Relaxed structures: TaWIrNi5

In TaWIrNi5, every Ir atom was replaced by Ru or Rh. Each began in the structure of TaWIrNi5, and the atoms and the lattice relaxed within its symmetry.

TaWIrNi5 (Amm2), relaxed in HSE06:
{"group": "Amm2", "cell": {"a": 4.275, "b": 5.159, "c": 8.91}, "sites": [["Ir", "2b", 0.5, 0, 0.1675], ["Ni", "2a", 0, 0, 0.836], ["Ni", "4d", 0, 0.2451, 0.5748], ["Ni", "4e", 0.5, 0.2482, 0.9205], ["Ta", "2b", 0.5, 0, 0.6729], ["W", "2a", 0, 0, 0.333]]}

TaWRuNi5 (Amm2), relaxed in PBEsol:
{"group": "Amm2", "cell": {"a": 4.2, "b": 5.133, "c": 8.999}, "sites": [["Ni", "2a", 0, 0, 0.8391], ["Ni", "4d", 0, 0.249, 0.0756], ["Ni", "4e", 0.5, 0.2486, 0.9205], ["Ru", "2b", 0.5, 0, 0.1639], ["Ta", "2b", 0.5, 0, 0.6724], ["W", "2a", 0, 0, 0.3324]]}

TaWRuNi5 (Amm2), relaxed in r2SCAN+rVV10:
{"group": "Amm2", "cell": {"a": 4.201, "b": 5.128, "c": 9.005}, "sites": [["Ni", "2a", 0, 0, 0.8392], ["Ni", "4d", 0, 0.2492, 0.0751], ["Ni", "4e", 0.5, 0.2483, 0.9208], ["Ru", "2b", 0.5, 0, 0.1639], ["Ta", "2b", 0.5, 0, 0.6728], ["W", "2a", 0, 0, 0.3323]]}

TaWRuNi5 (Amm2), relaxed in HSE06:
{"group": "Amm2", "cell": {"a": 4.222, "b": 5.112, "c": 9.004}, "sites": [["Ni", "2a", 0, 0, 0.837], ["Ni", "4d", 0, 0.2499, 0.5742], ["Ni", "4e", 0.5, 0.2489, 0.9215], ["Ru", "2b", 0.5, 0, 0.166], ["Ta", "2b", 0.5, 0, 0.6738], ["W", "2a", 0, 0, 0.3318]]}

TaWRhNi5 (Amm2), relaxed in PBEsol:
{"group": "Amm2", "cell": {"a": 4.261, "b": 5.134, "c": 8.881}, "sites": [["Ni", "2a", 0, 0, 0.8379], ["Ni", "4d", 0, 0.2479, 0.5776], ["Ni", "4e", 0.5, 0.2484, 0.9181], ["Rh", "2b", 0.5, 0, 0.1661], ["Ta", "2b", 0.5, 0, 0.6687], ["W", "2a", 0, 0, 0.3359]]}

TaWRhNi5 (Amm2), relaxed in r2SCAN+rVV10:
{"group": "Amm2", "cell": {"a": 4.263, "b": 5.13, "c": 8.882}, "sites": [["Ni", "2a", 0, 0, 0.8381], ["Ni", "4d", 0, 0.248, 0.5772], ["Ni", "4e", 0.5, 0.2481, 0.9183], ["Rh", "2b", 0.5, 0, 0.166], ["Ta", "2b", 0.5, 0, 0.6687], ["W", "2a", 0, 0, 0.3362]]}

TaWRhNi5 (Amm2), relaxed in HSE06:
{"group": "Amm2", "cell": {"a": 4.293, "b": 5.116, "c": 8.867}, "sites": [["Ni", "2a", 0, 0, 0.8364], ["Ni", "4d", 0, 0.2464, 0.5769], ["Ni", "4e", 0.5, 0.249, 0.9186], ["Rh", "2b", 0.5, 0, 0.1676], ["Ta", "2b", 0.5, 0, 0.6695], ["W", "2a", 0, 0, 0.3354]]}
